Relaxed structures: SiO2

Shear strain was applied to SiO2 between [11-20] and [0001]. The strain is the decrease of the right angle between them, in hundredths of a radian. Only the atoms relaxed in the strained cells.

SiO2 (P63/mmc), unstable to distortion according to a learned potential, relaxed in PBEsol+D3 (SIESTA):
{"group": "P6_3/mmc", "cell": {"a": 5.283, "c": 8.608}, "sites": [["O", "2c", "1/3", "2/3", 0.25], ["O", "6g", 0, 0.5, 0], ["Si", "4f", "1/3", "2/3", 0.0623]]}

SiO2 (P63/mmc), +0.75% shear strain between [11-20] and [0001], relaxed in HSE06 (VASP):
{"group": "C2/c", "cell": {"a": 5.231, "b": 9.06, "c": 8.537, "beta": 90.43}, "sites": [["O", "4b", 0, 0.5, 0], ["O", "4c", 0.25, 0.25, 0], ["O", "4d", 0.25, 0.25, 0.5], ["O", "4e", 0, 0.3333, 0.75], ["Si", "8f", 0.0005, 0.3333, 0.5624]]}

SiO2 (P63/mmc), +0.75% shear strain between [11-20] and [0001], relaxed in PBEsol (GPAW):
{"group": "C2/c", "cell": {"a": 5.286, "b": 9.155, "c": 8.626, "beta": 90.43}, "sites": [["O", "4b", 0, 0.5, 0], ["O", "4c", 0.25, 0.25, 0], ["O", "4d", 0.25, 0.25, 0.5], ["O", "4e", 0, 0.3334, 0.75], ["Si", "8f", 0.0005, 0.3333, 0.5624]]}

SiO2 (P63/mmc), +0.75% shear strain between [11-20] and [0001], relaxed in r2SCAN (VASP):
{"group": "C2/c", "cell": {"a": 5.236, "b": 9.069, "c": 8.541, "beta": 90.43}, "sites": [["O", "4b", 0, 0.5, 0], ["O", "4c", 0.25, 0.25, 0], ["O", "4d", 0.25, 0.25, 0.5], ["O", "4e", 0, 0.3333, 0.75], ["Si", "8f", 0.0005, "1/3", 0.5624]]}

SiO2 (P63/mmc), +0.75% shear strain between [11-20] and [0001], relaxed in PBEsol+D3 (SIESTA):
{"group": "C2/c", "cell": {"a": 5.283, "b": 9.15, "c": 8.608, "beta": 90.43}, "sites": [["O", "4b", 0, 0.5, 0], ["O", "4c", 0.25, 0.25, 0], ["O", "4d", 0.25, 0.25, 0.5], ["O", "4e", 0, 0.3334, 0.75], ["Si", "8f", 0.0005, 0.3333, 0.5623]]}

SiO2 (P63/mmc), +1.5% shear strain between [11-20] and [0001], relaxed in HSE06 (VASP):
{"group": "C2/c", "cell": {"a": 5.231, "b": 9.06, "c": 8.537, "beta": 90.86}, "sites": [["O", "4b", 0, 0.5, 0], ["O", "4c", 0.25, 0.25, 0], ["O", "4d", 0.25, 0.25, 0.5], ["O", "4e", 0, 0.3334, 0.75], ["Si", "8f", 0.001, 0.3333, 0.5624]]}

SiO2 (P63/mmc), +1.5% shear strain between [11-20] and [0001], relaxed in PBEsol (GPAW):
{"group": "C2/c", "cell": {"a": 5.286, "b": 9.155, "c": 8.626, "beta": 90.86}, "sites": [["O", "4b", 0, 0.5, 0], ["O", "4c", 0.25, 0.25, 0], ["O", "4d", 0.25, 0.25, 0.5], ["O", "4e", 0, 0.3334, 0.75], ["Si", "8f", 0.001, 0.3333, 0.5624]]}

SiO2 (P63/mmc), +1.5% shear strain between [11-20] and [0001], relaxed in r2SCAN (VASP):
{"group": "C2/c", "cell": {"a": 5.236, "b": 9.069, "c": 8.542, "beta": 90.86}, "sites": [["O", "4b", 0, 0.5, 0], ["O", "4c", 0.25, 0.25, 0], ["O", "4d", 0.25, 0.25, 0.5], ["O", "4e", 0, 0.3334, 0.75], ["Si", "8f", 0.001, 0.3333, 0.5624]]}

SiO2 (P63/mmc), +1.5% shear strain between [11-20] and [0001], relaxed in PBEsol+D3 (SIESTA):
{"group": "C2/c", "cell": {"a": 5.283, "b": 9.15, "c": 8.608, "beta": 90.86}, "sites": [["O", "4b", 0, 0.5, 0], ["O", "4c", 0.25, 0.25, 0], ["O", "4d", 0.25, 0.25, 0.5], ["O", "4e", 0, 0.3334, 0.75], ["Si", "8f", 0.0011, 0.3333, 0.5623]]}

SiO2 (P63/mmc), +2.25% shear strain between [11-20] and [0001], relaxed in HSE06 (VASP):
{"group": "C2/c", "cell": {"a": 5.231, "b": 9.06, "c": 8.538, "beta": 91.29}, "sites": [["O", "4b", 0, 0.5, 0], ["O", "4c", 0.25, 0.25, 0], ["O", "4d", 0.25, 0.25, 0.5], ["O", "4e", 0, 0.3335, 0.75], ["Si", "8f", 0.0015, 0.3333, 0.5625]]}

SiO2 (P63/mmc), +2.25% shear strain between [11-20] and [0001], relaxed in PBEsol (GPAW):
{"group": "C2/c", "cell": {"a": 5.286, "b": 9.155, "c": 8.626, "beta": 91.29}, "sites": [["O", "4b", 0, 0.5, 0], ["O", "4c", 0.25, 0.25, 0], ["O", "4d", 0.25, 0.25, 0.5], ["O", "4e", 0, 0.3335, 0.75], ["Si", "8f", 0.0016, 0.3333, 0.5624]]}

SiO2 (P63/mmc), +2.25% shear strain between [11-20] and [0001], relaxed in r2SCAN (VASP):
{"group": "C2/c", "cell": {"a": 5.236, "b": 9.069, "c": 8.542, "beta": 91.29}, "sites": [["O", "4b", 0, 0.5, 0], ["O", "4c", 0.25, 0.25, 0], ["O", "4d", 0.25, 0.25, 0.5], ["O", "4e", 0, 0.3334, 0.75], ["Si", "8f", 0.0015, 0.3333, 0.5624]]}

SiO2 (P63/mmc), +2.25% shear strain between [11-20] and [0001], relaxed in PBEsol+D3 (SIESTA):
{"group": "C2/c", "cell": {"a": 5.283, "b": 9.15, "c": 8.608, "beta": 91.29}, "sites": [["O", "4b", 0, 0.5, 0], ["O", "4c", 0.25, 0.25, 0], ["O", "4d", 0.25, 0.25, 0.5], ["O", "4e", 0, 0.3335, 0.75], ["Si", "8f", 0.0016, 0.3333, 0.5623]]}
